Relaxed structures: Sc4AlN5

Biaxial strain was applied to Sc4AlN5 in the (0001) plane. Positive strain is tensile. Indices refer to the conventional cell of the ordered crystal (R-3m). On the cubic axes of the simpler crystal in which Al and Sc aren't told apart, (0001) is of the type {111}. The atoms and the rest of the lattice relaxed, so that the only stress is the imposed one.

Sc4AlN5 (R-3m), -2.4% biaxial strain in the (0001) plane, relaxed in PBEsol (Quantum ESPRESSO):
{"group": "R-3m", "cell": {"a": 3.034, "c": 38.283}, "sites": [["Al", "3a", 0, 0, 0], ["N", "3b", 0, 0, 0.5], ["N", "6c", 0, 0, 0.0981], ["N", "6c", 0, 0, 0.3039], ["Sc", "6c", 0, 0, 0.2009], ["Sc", "6c", 0, 0, 0.3971]]}

Sc4AlN5 (R-3m), -1.2% biaxial strain in the (0001) plane, relaxed in PBEsol (Quantum ESPRESSO):
{"group": "R-3m", "cell": {"a": 3.071, "c": 38.089}, "sites": [["Al", "3a", 0, 0, 0], ["N", "3b", 0, 0, 0.5], ["N", "6c", 0, 0, 0.0981], ["N", "6c", 0, 0, 0.3038], ["Sc", "6c", 0, 0, 0.2009], ["Sc", "6c", 0, 0, 0.3971]]}

Sc4AlN5 (R-3m), +1.2% biaxial strain in the (0001) plane, relaxed in PBEsol (Quantum ESPRESSO):
{"group": "R-3m", "cell": {"a": 3.146, "c": 37.706}, "sites": [["Al", "3a", 0, 0, 0], ["N", "3b", 0, 0, 0.5], ["N", "6c", 0, 0, 0.0982], ["N", "6c", 0, 0, 0.3036], ["Sc", "6c", 0, 0, 0.2009], ["Sc", "6c", 0, 0, 0.3972]]}

Sc4AlN5 (R-3m), +2.4% biaxial strain in the (0001) plane, relaxed in PBEsol (Quantum ESPRESSO):
{"group": "R-3m", "cell": {"a": 3.183, "c": 37.515}, "sites": [["Al", "3a", 0, 0, 0], ["N", "3b", 0, 0, 0.5], ["N", "6c", 0, 0, 0.0982], ["N", "6c", 0, 0, 0.3035], ["Sc", "6c", 0, 0, 0.2009], ["Sc", "6c", 0, 0, 0.3972]]}

Sc4AlN5 (R-3m), +2.4% biaxial strain in the (0001) plane, other dimensions held, relaxed in PBEsol (Quantum ESPRESSO):
{"group": "R-3m", "cell": {"a": 3.183, "c": 37.898}, "sites": [["Al", "3a", 0, 0, 0], ["N", "3b", 0, 0, 0.5], ["N", "6c", 0, 0, 0.0982], ["N", "6c", 0, 0, 0.3035], ["Sc", "6c", 0, 0, 0.2009], ["Sc", "6c", 0, 0, 0.3972]]}
